LiScNF (R3m)

This crystal was modelled from CuInNF (R3m; itself made from CdO by substitution) by replacing Cu by Li, then replacing In by Sc.

VASP relaxed the cell in PBE+D3(BJ), with PBE PAW potentials (Li_sv, N, F, Sc_sv), a 520 eV cutoff, Gaussian smearing of 0.02 eV. That geometry also served for SCAN (VASP). A copy was also relaxed with the machine-learned potential SevenNet-0+D3(BJ).

Computing times, on virtual CPUs of a shared server
Method | k-points | One run
PBE+D3(BJ) (VASP) | 9×9×9 | 40 s on 1 CPU
SCAN (VASP) | 9×9×9 | 3 min on 1 CPU
SevenNet-0+D3(BJ) | n/a | under 1 s on 1 CPU
One run is the wall time to compute the 4-atom cell from scratch, at fixed geometry with those k-points, plus any analysis of its bands, orbitals and charges, which differs between methods.

A machine-learned potential finds that this structure, once disturbed, distorts and gains at least 27 meV per atom.

Trigonal, R3m (No. 160, hexagonal axes), with a = 3.168 Å, c = 15.180 Å
N 3a (0, 0, 0.2554)
F 3a (0, 0, 0.7463)
Li 3a (0, 0, 0.5134)
Sc 3a (0, 0, 0.9849)

Li has 3 F at 2.38 and 3 N at 2.16 Å; Sc has 3 F at 2.33 and 3 N at 2.06 Å.

At 0 K, PBE+D3(BJ) finds no imaginary vibration at the zone centre.

Property | Method and value
Band gap (eV) | PBE+D3(BJ) gives 3.92, SCAN gives 4.33
Formation energy (eV/atom) | PBE+D3(BJ) gives −2.245, SevenNet-0+D3(BJ) gives −2.274
Volume per atom (Å³) | PBE+D3(BJ) gives 10.99, SevenNet-0+D3(BJ) gives 10.69
Bulk modulus (GPa) | SevenNet-0+D3(BJ) gives 82
Harmonic-mean electron mass (m_e) | SCAN gives 1.748
Highest TO phonon at Γ (cm⁻¹) | PBE+D3(BJ) gives 581, SevenNet-0+D3(BJ) gives 562

In PBE+D3(BJ) the gap is indirect; the valence edge is mainly N p and Sc d; the conduction edge is mainly Sc d.